Relaxed structures from a DFT study of ZnO (P63mc) with F on 2.78% of the O sites (1.2×10²¹ cm⁻³); periodic array of neutral dopants, at the undoped r2SCAN lattice

They can include metastable forms, forms that only their symmetry keeps from distorting, and reference structures, such as a clean host or a free molecule. Many lattices were held, and may come from another functional.

A doped cell (1 F, 35 O and 36 Zn atoms), relaxed in r2SCAN on the undoped crystal's lattice:
72
Lattice="9.7064 0 0 4.8532 8.406 0 0 0 10.4233" pbc="T T T"
Zn 3.235 1.868 0
Zn 6.459 1.875 0.015
Zn 9.718 1.875 0.015
Zn 4.853 4.656 0.015
Zn 11.324 4.657 0.016
Zn 6.483 7.478 0.015
Zn 9.695 7.478 0.015
Zn 12.943 7.472 0.028
O 3.236 1.868 1.973
O 6.47 1.871 1.983
O 9.709 1.871 1.983
O 4.855 4.667 1.983
O 8.09 4.67 1.966
O 11.324 4.667 1.984
O 6.475 7.473 1.983
O 9.704 7.473 1.984
O 12.943 7.472 2.005
Zn 1.623 0.937 2.601
Zn 4.848 0.938 2.602
Zn 8.089 0.952 2.593
Zn 3.236 3.73 2.602
Zn 6.478 3.74 2.604
Zn 9.701 3.74 2.604
Zn 4.869 6.53 2.593
Zn 8.089 6.531 2.604
Zn 11.309 6.529 2.593
O 1.619 0.935 4.579
O 4.852 0.935 4.579
O 8.089 0.942 4.592
O 3.236 3.735 4.579
O 6.474 3.738 4.583
O 9.704 3.737 4.583
O 4.86 6.534 4.593
O 8.089 6.535 4.583
O 11.317 6.534 4.593
Zn 12.942 7.472 5.008
Zn 3.236 1.868 5.203
Zn 6.459 1.874 5.195
Zn 9.719 1.873 5.194
Zn 4.852 4.657 5.194
Zn 8.089 4.67 5.206
Zn 11.326 4.657 5.195
Zn 6.481 7.48 5.195
Zn 9.696 7.48 5.194
O 3.235 1.868 7.182
O 6.463 1.859 7.178
O 9.714 1.857 7.177
O 4.84 4.668 7.178
O 8.089 4.67 7.189
O 11.337 4.668 7.179
O 6.465 7.483 7.178
O 9.711 7.484 7.178
F 12.941 7.473 7.192
Zn 1.63 0.941 7.827
Zn 4.84 0.941 7.827
Zn 3.235 3.721 7.827
Zn 6.468 3.734 7.808
Zn 9.709 3.734 7.807
Zn 8.088 6.542 7.807
Zn 8.089 1.105 7.881
Zn 4.999 6.452 7.881
Zn 11.176 6.453 7.882
O 1.616 0.932 9.797
O 4.855 0.933 9.797
O 8.089 0.927 9.806
O 3.235 3.738 9.797
O 6.469 3.735 9.782
O 9.709 3.734 9.782
O 4.847 6.541 9.806
O 8.088 6.54 9.782
O 11.33 6.542 9.806
Zn 8.089 4.67 10.413
